Relaxed structures: CaLaAuZn

Films of CaLaAuZn with (110) faces were cut to different thicknesses. Each has the bulk's composition, and bare surfaces. The in-plane lattice was held at the bulk's, and all atoms relaxed.

CaLaAuZn (F-43m), relaxed in r2SCAN+SOC:
{"group": "F-43m", "cell": {"a": 7.379}, "sites": [["Au", "4c", 0.25, 0.25, 0.25], ["Ca", "4a", 0, 0, 0], ["La", "4b", 0, 0, 0.5], ["Zn", "4d", 0.25, 0.25, 0.75]]}

The (110) surface of CaLaAuZn (F-43m), 5.2 Å film, relaxed in r2SCAN:
8
Lattice="7.3929 0 0 0 5.2276 0 0 0 15.5808" pbc="T T F"
Ca 3.732 2.614 6.272
La 7.362 2.614 6.588
Zn 1.672 0 6.683
Au 5.716 0 6.9
Au 2.02 2.614 8.681
Zn 5.368 2.614 8.898
La 3.666 0 8.993
Ca 0.036 0 9.309

The (110) surface of CaLaAuZn (F-43m), 5.2 Å film, relaxed in PBEsol:
8
Lattice="7.2997 0 0 0 5.1616 0 0 0 15.5808" pbc="T T F"
Ca 3.685 2.581 6.251
La 7.269 2.581 6.605
Zn 1.628 0 6.726
Au 5.667 0 6.916
Au 2.018 2.581 8.664
Zn 5.278 2.581 8.855
La 3.619 0 8.976
Ca 0.035 0 9.33

The (110) surface of CaLaAuZn (F-43m), 7.7 Å film, relaxed in r2SCAN:
12
Lattice="7.3929 0 0 0 5.2276 0 0 0 18.1616" pbc="T T F"
Ca 3.734 2.614 6.409
Zn 1.842 0 6.469
La 0.012 2.614 6.54
Au 5.574 0 6.784
Ca 0.009 0 9.081
La 3.618 0 9.081
Au 1.789 2.614 9.081
Zn 5.529 2.614 9.081
Au 5.574 0 11.378
La 0.012 2.614 11.621
Zn 1.842 0 11.693
Ca 3.734 2.614 11.752

The (110) surface of CaLaAuZn (F-43m), 7.7 Å film, relaxed in PBEsol:
12
Lattice="7.2997 0 0 0 5.1616 0 0 0 18.1616" pbc="T T F"
Ca 3.692 2.581 6.41
Zn 1.816 0 6.518
La 0.006 2.581 6.577
Au 5.511 0 6.8
Ca 0.01 0 9.081
La 3.577 0 9.081
Au 1.775 2.581 9.081
Zn 5.439 2.581 9.081
Au 5.511 0 11.361
Zn 1.816 0 11.644
La 0.006 2.581 11.585
Ca 3.692 2.581 11.751

The (110) surface of CaLaAuZn (F-43m), 10.3 Å film, relaxed in r2SCAN:
16
Lattice="7.3929 0 0 0 5.2276 0 0 0 20.7425" pbc="T T F"
Ca 3.713 2.614 6.352
La 0.015 2.614 6.462
Zn 1.805 0 6.555
Au 5.602 0 6.853
Au 1.879 2.614 8.857
Zn 5.488 2.614 8.869
La 3.66 0 9.138
Ca 0.018 0 9.164
Ca 3.714 2.614 11.578
La 7.356 2.614 11.604
Zn 1.791 0 11.874
Au 5.575 0 11.886
Au 1.906 2.614 13.889
Zn 5.501 2.614 14.188
La 3.711 0 14.281
Ca 0.016 0 14.39

The (110) surface of CaLaAuZn (F-43m), 10.3 Å film, relaxed in PBEsol:
16
Lattice="7.2997 0 0 0 5.1616 0 0 0 20.7425" pbc="T T F"
Ca 3.673 2.581 6.368
La 0.008 2.581 6.501
Zn 1.779 0 6.643
Au 5.539 0 6.894
Au 1.86 2.581 8.856
Zn 5.411 2.581 8.873
Ca 0.015 0 9.192
La 3.616 0 9.165
Ca 3.665 2.581 11.55
La 7.266 2.581 11.577
Zn 1.761 0 11.869
Au 5.51 0 11.887
Au 1.889 2.581 13.849
Zn 5.428 2.581 14.099
La 3.658 0 14.242
Ca 0.023 0 14.374

The (110) surface of CaLaAuZn (F-43m), 10.3 Å film, relaxed in r2SCAN+SOC:
16
Lattice="7.3793 0 0 0 5.2179 0 0 0 20.7425" pbc="T T F"
Ca 3.712 2.609 6.35
La 0.006 2.609 6.454
Zn 1.801 0 6.569
Au 5.593 0 6.867
Au 1.877 2.609 8.833
Zn 5.477 2.609 8.859
La 3.654 0 9.146
Ca 0.02 0 9.17
Ca 3.709 2.609 11.573
La 7.344 2.609 11.596
Zn 1.787 0 11.884
Au 5.566 0 11.909
Au 1.903 2.609 13.875
Zn 5.49 2.609 14.173
La 3.696 0 14.288
Ca 0.022 0 14.392
